Relaxed structures: MgZnW2O8

One point defect at a time was put into MgZnW2O8: W vacancy (site 1 of 2); W vacancy (site 2 of 2). The perfect cell has 24 atoms. Its lattice was held, and the atoms relaxed.

A neutral W vacancy (site 2 of 2) in MgZnW2O8 (P2), 24-atom cell, relaxed in PBE (VASP):
23
Lattice="-4.6845 0 -4.9796 4.7918 0 -4.9841 4.7382 -5.7804 -0.0022" pbc="T T T"
O 1.369 -2.191 -9.206
O 3.747 -3.506 -8.265
O -0.91 -0.588 -8.295
Mg 2.512 -2.094 -7.453
W 4.773 -4.707 -7.409
O 6.094 -3.62 -6.695
O 1.29 -3.626 -6.583
O 1.071 -0.881 -6.492
O 3.801 -5.051 -5.933
O -0.857 -1.864 -5.693
O 0.434 -1.824 -5.651
O 3.544 -2.119 -5.597
Zn 2.389 -4.139 -4.976
Zn 7.102 -4.083 -4.936
W 4.824 -1.041 -4.912
O 1.134 -5.244 -3.918
O 5.892 -5.079 -3.829
O 3.507 -3.536 -3.161
O -1.142 -0.543 -3.083
W 4.587 -4.924 -2.57
Mg 2.503 -1.85 -2.347
O 1.053 -0.67 -1.499
O 3.822 -5.086 -0.732
